Relaxed structures: NdIrSi3

Films of NdIrSi3 with (100) faces were cut to different thicknesses. Each has the bulk's composition, and bare surfaces. The in-plane lattice was held at the bulk's, and all atoms relaxed.

NdIrSi3 (I4mm), spin-polarized, relaxed in PBEsol:
{"group": "I4mm", "cell": {"a": 4.184, "c": 9.805}, "sites": [["Ir", "2a", 0, 0, 0.6538], ["Nd", "2a", 0, 0, 0.9994], ["Si", "2a", 0, 0, 0.4151], ["Si", "4b", 0, 0.5, 0.2649]]}

The (100) surface of NdIrSi3 (I4mm), 4.2 Å film, spin-polarized, relaxed in PBEsol:
10
Lattice="9.8053 0 0 0 4.1837 0 0 0 15.0919" pbc="T T F"
Si 2.62 0 6.348
Si 7.455 0 6.479
Ir 1.489 2.092 6.494
Nd 5.026 2.092 6.603
Si 8.886 2.092 6.6
Nd 0.124 0 8.489
Si 3.983 0 8.492
Ir 6.391 0 8.598
Si 2.552 2.092 8.613
Si 7.522 2.092 8.744

The (100) surface of NdIrSi3 (I4mm), 6.3 Å film, spin-polarized, relaxed in PBEsol:
15
Lattice="9.8053 0 0 0 4.1837 0 0 0 17.1839" pbc="T T F"
Si 7.486 0 6.428
Si 2.563 0 6.504
Si 8.909 2.092 6.49
Ir 1.487 2.092 6.596
Nd 4.957 2.092 6.615
Nd 0.016 0 8.592
Si 4.08 0 8.592
Ir 6.439 0 8.592
Si 2.629 2.092 8.592
Si 7.556 2.092 8.592
Ir 1.487 2.092 10.588
Nd 4.957 2.092 10.569
Si 2.563 0 10.68
Si 8.909 2.092 10.694
Si 7.486 0 10.756

The (100) surface of NdIrSi3 (I4mm), 8.4 Å film, spin-polarized, relaxed in PBEsol:
20
Lattice="9.8053 0 0 0 4.1837 0 0 0 19.2758" pbc="T T F"
Si 2.568 0 6.483
Si 7.527 0 6.459
Si 8.913 2.092 6.485
Ir 1.48 2.092 6.591
Nd 4.932 2.092 6.652
Nd 0.008 0 8.585
Si 4.076 0 8.609
Ir 6.423 0 8.597
Si 2.599 2.092 8.598
Si 7.523 2.092 8.589
Si 2.62 0 10.687
Si 7.502 0 10.678
Ir 1.52 2.092 10.678
Nd 4.911 2.092 10.691
Si 8.978 2.092 10.667
Nd 0.029 0 12.624
Ir 6.383 0 12.684
Si 4.011 0 12.79
Si 2.624 2.092 12.817
Si 7.47 2.092 12.792
